Relaxed structures: W2S3Se

A uniaxial stress strained W2S3Se along [010]. Positive strain is tensile. Indices refer to the conventional cell of the ordered crystal (Cm). On the hexagonal axes of the simpler crystal in which S and Se aren't told apart, [010] is of the type <11-20>. The atoms and the rest of the lattice relaxed, so that the only stress is the imposed one.

W2S3Se (Cm), -0.5% uniaxial strain along [010], relaxed in PBE+D3(BJ) (GPAW):
{"group": "Cm", "cell": {"a": 12.434, "b": 3.172, "c": 11.037, "beta": 98.4}, "sites": [["S", "2a", 0.123, 0, 0.1845], ["S", "2a", 0.1254, 0.5, 0.9373], ["S", "2a", 0.1277, 0, 0.6904], ["S", "2a", 0.37, 0, 0.8926], ["S", "2a", 0.3721, 0.5, 0.6459], ["S", "2a", 0.3754, 0, 0.3984], ["Se", "2a", 0.1413, 0.5, 0.4394], ["Se", "2a", 0.3569, 0.5, 0.1432], ["W", "2a", 0.0013, 0, 0.5029], ["W", "2a", 0.4969, 0.5, 0.9972], ["W", "2a", 0.4986, 0, 0.2497], ["W", "2a", 0.4993, 0, 0.75]]}

W2S3Se (Cm), -1% uniaxial strain along [010], relaxed in PBE+D3(BJ) (GPAW):
{"group": "Cm", "cell": {"a": 12.45, "b": 3.156, "c": 11.048, "beta": 98.48}, "sites": [["S", "2a", 0.1231, 0, 0.1847], ["S", "2a", 0.1255, 0.5, 0.9374], ["S", "2a", 0.1277, 0, 0.6905], ["S", "2a", 0.3699, 0, 0.8923], ["S", "2a", 0.372, 0.5, 0.6456], ["S", "2a", 0.3753, 0, 0.3981], ["Se", "2a", 0.1413, 0.5, 0.4395], ["Se", "2a", 0.3569, 0.5, 0.1428], ["W", "2a", 0.0012, 0, 0.503], ["W", "2a", 0.497, 0.5, 0.9973], ["W", "2a", 0.4986, 0, 0.2499], ["W", "2a", 0.4993, 0, 0.7502]]}

W2S3Se (Cm), -1.5% uniaxial strain along [010], relaxed in PBE+D3(BJ) (GPAW):
{"group": "Cm", "cell": {"a": 12.465, "b": 3.14, "c": 11.058, "beta": 98.56}, "sites": [["S", "2a", 0.1232, 0, 0.1848], ["S", "2a", 0.1256, 0.5, 0.9376], ["S", "2a", 0.1278, 0, 0.6906], ["S", "2a", 0.3699, 0, 0.8921], ["S", "2a", 0.3719, 0.5, 0.6453], ["S", "2a", 0.3752, 0, 0.3978], ["Se", "2a", 0.1413, 0.5, 0.4397], ["Se", "2a", 0.3569, 0.5, 0.1425], ["W", "2a", 0.0012, 0, 0.5031], ["W", "2a", 0.497, 0.5, 0.9975], ["W", "2a", 0.4986, 0, 0.25], ["W", "2a", 0.4993, 0, 0.7503]]}

W2S3Se (Cm), -1.5% uniaxial strain along [010], other dimensions held, relaxed in PBE+D3(BJ) (GPAW):
{"group": "Cm", "cell": {"a": 12.418, "b": 3.14, "c": 11.026, "beta": 98.32}, "sites": [["S", "2a", 0.1237, 0, 0.1844], ["S", "2a", 0.1261, 0.5, 0.9371], ["S", "2a", 0.1283, 0, 0.6901], ["S", "2a", 0.3694, 0, 0.8926], ["S", "2a", 0.3714, 0.5, 0.6459], ["S", "2a", 0.3747, 0, 0.3983], ["Se", "2a", 0.1419, 0.5, 0.4392], ["Se", "2a", 0.3563, 0.5, 0.1431], ["W", "2a", 0.0012, 0, 0.503], ["W", "2a", 0.497, 0.5, 0.9974], ["W", "2a", 0.4986, 0, 0.2499], ["W", "2a", 0.4993, 0, 0.7502]]}
